Relaxed structures: CuAsS

Biaxial strain was applied to CuAsS in the (10-10) plane. Positive strain is tensile. Indices refer to the conventional cell of the ordered crystal (P-3m1). The atoms and the rest of the lattice relaxed, so that the only stress is the imposed one.

CuAsS (P-3m1), relaxed in PBEsol+D3(BJ) (GPAW):
{"group": "P-3m1", "cell": {"a": 3.693, "c": 9.309}, "sites": [["As", "2d", "1/3", "2/3", 0.4312], ["Cu", "2d", "1/3", "2/3", 0.1809], ["S", "2c", 0, 0, 0.1157]]}

CuAsS (P-3m1), relaxed in MS0 (VASP):
{"group": "P-3m1", "cell": {"a": 3.759, "c": 9.397}, "sites": [["As", "2d", "1/3", "2/3", 0.4323], ["Cu", "2d", "1/3", "2/3", 0.1839], ["S", "2c", 0, 0, 0.1135]]}

CuAsS (P-3m1), relaxed in HISS (our DFT code):
{"group": "P-3m1", "cell": {"a": 3.767, "c": 9.425}, "sites": [["As", "2d", "1/3", "2/3", 0.4339], ["Cu", "2d", "1/3", "2/3", 0.1799], ["S", "2c", 0, 0, 0.1106]]}

CuAsS (P-3m1), -0.8% biaxial strain in the (10-10) plane, relaxed in r2SCAN (our DFT code):
{"group": "C2/m", "cell": {"a": 6.569, "b": 3.728, "c": 9.351, "beta": 90.27}, "sites": [["As", "4i", 0.1662, 0.5, 0.5675], ["Cu", "4i", 0.1686, 0.5, 0.8187], ["S", "4i", 0.0007, 0, 0.1154]]}

CuAsS (P-3m1), -0.8% biaxial strain in the (10-10) plane, relaxed in PBEsol (our DFT code):
{"group": "C2/m", "cell": {"a": 6.518, "b": 3.697, "c": 9.305, "beta": 90.26}, "sites": [["As", "4i", 0.1658, 0.5, 0.5684], ["Cu", "4i", 0.1688, 0.5, 0.82], ["S", "4i", 0.0007, 0, 0.1167]]}

CuAsS (P-3m1), -0.8% biaxial strain in the (10-10) plane, relaxed in r2SCAN+SOC (our DFT code):
{"group": "C2/m", "cell": {"a": 6.568, "b": 3.728, "c": 9.354, "beta": 90.28}, "sites": [["As", "4i", 0.1662, 0.5, 0.5675], ["Cu", "4i", 0.1685, 0.5, 0.8187], ["S", "4i", 0.0008, 0, 0.1155]]}

CuAsS (P-3m1), -1.6% biaxial strain in the (10-10) plane, relaxed in r2SCAN (our DFT code):
{"group": "C2/m", "cell": {"a": 6.625, "b": 3.698, "c": 9.276, "beta": 90.56}, "sites": [["As", "4i", 0.1661, 0.5, 0.5674], ["Cu", "4i", 0.1704, 0.5, 0.8193], ["S", "4i", 0.0014, 0, 0.1161]]}

CuAsS (P-3m1), -1.6% biaxial strain in the (10-10) plane, relaxed in PBEsol (our DFT code):
{"group": "C2/m", "cell": {"a": 6.574, "b": 3.667, "c": 9.23, "beta": 90.54}, "sites": [["As", "4i", 0.1655, 0.5, 0.5684], ["Cu", "4i", 0.1705, 0.5, 0.8207], ["S", "4i", 0.0014, 0, 0.1173]]}

CuAsS (P-3m1), -1.6% biaxial strain in the (10-10) plane, relaxed in r2SCAN+SOC (our DFT code):
{"group": "C2/m", "cell": {"a": 6.625, "b": 3.698, "c": 9.279, "beta": 90.54}, "sites": [["As", "4i", 0.1661, 0.5, 0.5674], ["Cu", "4i", 0.1705, 0.5, 0.8193], ["S", "4i", 0.0014, 0, 0.1161]]}

CuAsS (P-3m1), -2.4% biaxial strain in the (10-10) plane, relaxed in r2SCAN (our DFT code):
{"group": "C2/m", "cell": {"a": 6.685, "b": 3.668, "c": 9.2, "beta": 90.81}, "sites": [["As", "4i", 0.166, 0.5, 0.5672], ["Cu", "4i", 0.1725, 0.5, 0.82], ["S", "4i", 0.002, 0, 0.1167]]}

CuAsS (P-3m1), -2.4% biaxial strain in the (10-10) plane, relaxed in PBEsol (our DFT code):
{"group": "C2/m", "cell": {"a": 6.629, "b": 3.637, "c": 9.155, "beta": 90.86}, "sites": [["As", "4i", 0.1654, 0.5, 0.5682], ["Cu", "4i", 0.1723, 0.5, 0.8214], ["S", "4i", 0.002, 0, 0.118]]}

CuAsS (P-3m1), -2.4% biaxial strain in the (10-10) plane, relaxed in PBEsol+D3(BJ) (GPAW):
{"group": "C2/m", "cell": {"a": 6.584, "b": 3.604, "c": 9.085, "beta": 90.84}, "sites": [["As", "4i", 0.165, 0.5, 0.5684], ["Cu", "4i", 0.1726, 0.5, 0.8216], ["S", "4i", 0.0023, 0, 0.1178]]}

CuAsS (P-3m1), -2.4% biaxial strain in the (10-10) plane, relaxed in r2SCAN+SOC (our DFT code):
{"group": "C2/m", "cell": {"a": 6.684, "b": 3.668, "c": 9.202, "beta": 90.79}, "sites": [["As", "4i", 0.1659, 0.5, 0.5672], ["Cu", "4i", 0.1727, 0.5, 0.82], ["S", "4i", 0.0018, 0, 0.1167]]}

CuAsS (P-3m1), -2.4% biaxial strain in the (10-10) plane, relaxed in MS0 (VASP):
{"group": "C2/m", "cell": {"a": 6.676, "b": 3.668, "c": 9.172, "beta": 90.79}, "sites": [["As", "4i", 0.1657, 0.5, 0.5676], ["Cu", "4i", 0.1722, 0.5, 0.8185], ["S", "4i", 0.0019, 0, 0.1154]]}

CuAsS (P-3m1), -2.4% biaxial strain in the (10-10) plane, relaxed in HSE06 (our DFT code):
{"group": "C2/m", "cell": {"a": 6.719, "b": 3.693, "c": 9.229, "beta": 90.78}, "sites": [["As", "4i", 0.1659, 0.5, 0.5669], ["Cu", "4i", 0.1722, 0.5, 0.822], ["S", "4i", 0.0025, 0, 0.1138]]}

CuAsS (P-3m1), -2.4% biaxial strain in the (10-10) plane, relaxed in HISS (our DFT code):
{"group": "C2/m", "cell": {"a": 6.683, "b": 3.676, "c": 9.198, "beta": 90.75}, "sites": [["As", "4i", 0.166, 0.5, 0.5663], ["Cu", "4i", 0.1717, 0.5, 0.8214], ["S", "4i", 0.003, 0, 0.1128]]}

CuAsS (P-3m1), -2.4% biaxial strain in the (10-10) plane, relaxed in LDA (CP2K):
{"group": "C2/m", "cell": {"a": 6.583, "b": 3.612, "c": 9.12, "beta": 90.81}, "sites": [["As", "4i", 0.1653, 0.5, 0.5685], ["Cu", "4i", 0.1721, 0.5, 0.8218], ["S", "4i", 0.002, 0, 0.1176]]}

CuAsS (P-3m1), -2.4% biaxial strain in the (10-10) plane, other dimensions held, relaxed in r2SCAN (our DFT code):
{"group": "C2/m", "cell": {"a": 6.509, "b": 3.668, "c": 9.2, "beta": 90.0}, "sites": [["As", "4i", 0.1655, 0.5, 0.4321], ["Cu", "4i", 0.1704, 0.5, 0.1811], ["S", "4i", 0.0008, 0, 0.8838]]}

CuAsS (P-3m1), -2.4% biaxial strain in the (10-10) plane, other dimensions held, relaxed in PBEsol (our DFT code):
{"group": "C2/m", "cell": {"a": 6.454, "b": 3.637, "c": 9.155, "beta": 90.0}, "sites": [["As", "4i", 0.1651, 0.5, 0.4311], ["Cu", "4i", 0.1707, 0.5, 0.1797], ["S", "4i", 0.0004, 0, 0.8827]]}

CuAsS (P-3m1), -2.4% biaxial strain in the (10-10) plane, other dimensions held, relaxed in r2SCAN+SOC (our DFT code):
{"group": "C2/m", "cell": {"a": 6.509, "b": 3.668, "c": 9.203, "beta": 90.0}, "sites": [["As", "4i", 0.1655, 0.5, 0.4321], ["Cu", "4i", 0.1704, 0.5, 0.1811], ["S", "4i", 0.0007, 0, 0.8838]]}
